RbInI4O12 (C2)

This crystal was derived from RbAuI4O12 (C2) by replacing Au by In.

We optimised the atoms and lattice with plane-wave HSE06 in VASP, keeping the symmetry. For comparison we relaxed it with r2SCAN (VASP) and the machine-learned potential MACE-MPA-0.

Computing times, on virtual CPUs of a shared Intel Xeon server
Method | k-points | One run
HSE06 (VASP) | 3×3×2 | 16 min on 16 CPUs
r2SCAN (VASP) | 4×4×3 | 5.4 min on 4 CPUs
LAK (VASP) | 4×4×3 | 11 min on 2 CPUs
M06-HF (VASP) | 2×2×2 | 6.1 min on 16 CPUs
MACE-MPA-0 | n/a | under 1 s on 1 CPU
One run is the wall time to compute the 18-atom cell from scratch, at fixed geometry with those k-points, plus any analysis of its bands, orbitals and charges, which differs between methods. Semilocal runs correct the energies, forces and stresses of HSE06 (VASP) for a coarse k-mesh, and a single run's time leaves them out.

An atom moved by 1.4 Å as the cell relaxed, so its bonds may not be those that it was built with. Spin-orbit coupling is left out of the properties listed below, though the crystal holds I. The formation energy's elemental references include the I2 molecule. The HSE06 k-mesh is coarse, which can put its gap about 0.1 eV off.

The crystal is monoclinic, C2 (No. 5), with a = 13.366 Å, b = 5.604 Å, c = 9.338 Å, β = 110.8°. Its sites are O 4c (0.0221, 0.510, 0.206), 4c (0.0960, 0.074, 0.736), 4c (0.1133, 0.341, 0.500), 4c (0.3860, 0.321, 0.549), 4c (0.2013, 0.221, 0.022), 4c (0.1976, 0.765, 0.188); Rb 2a (0, 0.963, 0); I 4c (0.3598, 0.048, 0.632), 4c (0.3229, 0.830, 0.166); In 2b (0, 0.060, 1/2).

Property | HSE06 | r2SCAN | MACE-MPA-0
Band gap (eV) | 4.65 | 3.58 | n/a
Formation energy (eV/atom) | −0.659 | −0.814 | −0.880
Volume per atom (Å³) | 18.17 | 17.21 | 19.30
Bulk modulus (GPa) | n/a | n/a | 12
Harmonic-mean electron mass (m_e) | n/a | 1.633 | n/a

M06-HF typically makes a semiconductor's gap 4.5 eV too wide. The hybrid M06-HF in the program VASP disagrees on the band gap, giving 11.11 eV.

At 0 K, MACE-MPA-0 finds no imaginary vibration in a supercell of 72 atoms.